TiWB2 (Pmc21)

The starting structure is a calculated one from the Alexandria database (agm005770758).

How was it computed?
r2SCAN: meta-GGA DFT (our DFT code), gave the structure
PBEsol: plane-wave DFT (our DFT code), relaxed for itself
PET-OMAD-S: machine-learned potential, relaxed for itself

Computing times, on virtual CPUs of a shared AMD EPYC server
Method | k-points | One run
r2SCAN (our DFT code) | 12×8×6 | 72 s on 1 CPU
r2SCAN (GPAW) | 12×8×6 | not given
PBEsol (our DFT code) | 12×8×6 | 48 s on 1 CPU
MS-PBEl (VASP) | 12×8×6 | not given
r2SCAN+SOC (our DFT code) | 12×8×6 | 2.5 min on 1 CPU
HSE06 (our DFT code) | 11×8×6 | 74 s on 4 CPUs
HISS (our DFT code) | 11×8×6 | 90 s on 4 CPUs
PET-OMAD-S | n/a | under 1 s on 1 CPU
PBEsol+DMFT (w2dynamics) | 12×8×6 | not given
One run is the wall time to compute the 8-atom cell from scratch, at fixed geometry with those k-points, plus any analysis of its bands, orbitals and charges, which differs between methods. DMFT's k-points and times are for primitive cells, which can have fewer atoms, and one run covers its bands and all the iterations of its loop.

The density of states is a broadened average over interpolated bands, and can be 20% or more from the value at the Fermi level itself.

Where are the atoms?
{"space_group": "Pmc21 (No. 26)", "abc_angstrom": [3.079, 4.504, 5.915], "angles": [90, 90, 90], "sites": [["B", "2a", 0, 0.6493, 0.1409], ["B", "2b", 0.5, 0.1415, 0.706], ["Ti", "2a", 0, 0.1303, 0], ["W", "2b", 0.5, 0.3734, 0.3486]]}

What does the calculation predict?
Property | r2SCAN | PBEsol | PET-OMAD-S
Formation energy (eV/atom) | −0.824 | −0.841 | −0.831
Volume per atom (Å³) | 10.26 | 10.12 | 10.15
Bulk modulus (GPa) | n/a | 297 | 263
Density of states at E_F (states/eV per atom) | 0.18 | 0.19 | n/a
Shear modulus (GPa) | n/a | 238 | 195
Debye temperature from elasticity (K) | n/a | 725 | 658
Highest phonon at Γ (cm⁻¹) | n/a | 701 | 669

It has no band gap in r2SCAN, and the states at the Fermi level are mainly W d and Ti d. It has none in HSE06 or HISS either. Dynamical mean-field theory (PBEsol+DMFT in w2dynamics; U = 3.7 eV and J = 0.57 eV on Ti d) describes the paramagnet at 600 K. Such results depend on U and J. The paramagnet is a Fermi liquid. It has a mass enhancement of 1.0 and no large unscreened d moment.

What is known of its stability?
At 0 K, PBEsol finds no imaginary vibration at the zone centre.